Relaxed structures: CaCuO2

Biaxial strain was applied to CaCuO2 in the (001) plane. Positive strain is tensile. The atoms and the rest of the lattice relaxed, so that the only stress is the imposed one.

CaCuO2 (P4/mmm), relaxed in LDA (GPAW):
{"group": "P4/mmm", "cell": {"a": 3.786, "c": 3.097}, "sites": [["Ca", "1d", 0.5, 0.5, 0.5], ["Cu", "1a", 0, 0, 0], ["O", "2f", 0, 0.5, 0]]}

CaCuO2 (P4/mmm), +1.2% biaxial strain in the (001) plane, relaxed in LDA (GPAW):
{"group": "P4/mmm", "cell": {"a": 3.831, "c": 3.083}, "sites": [["Ca", "1d", 0.5, 0.5, 0.5], ["Cu", "1a", 0, 0, 0], ["O", "2f", 0, 0.5, 0]]}

CaCuO2 (P4/mmm), +2.4% biaxial strain in the (001) plane, relaxed in LDA (GPAW):
{"group": "P4/mmm", "cell": {"a": 3.877, "c": 3.07}, "sites": [["Ca", "1d", 0.5, 0.5, 0.5], ["Cu", "1a", 0, 0, 0], ["O", "2f", 0, 0.5, 0]]}

CaCuO2 (P4/mmm), +3.6% biaxial strain in the (001) plane, relaxed in LDA (GPAW):
{"group": "P4/mmm", "cell": {"a": 3.922, "c": 3.059}, "sites": [["Ca", "1d", 0.5, 0.5, 0.5], ["Cu", "1a", 0, 0, 0], ["O", "2f", 0, 0.5, 0]]}

CaCuO2 (P4/mmm), +3.6% biaxial strain in the (001) plane, other dimensions held, relaxed in LDA (GPAW):
{"group": "P4/mmm", "cell": {"a": 3.922, "c": 3.097}, "sites": [["Ca", "1d", 0.5, 0.5, 0.5], ["Cu", "1a", 0, 0, 0], ["O", "2f", 0, 0.5, 0]]}
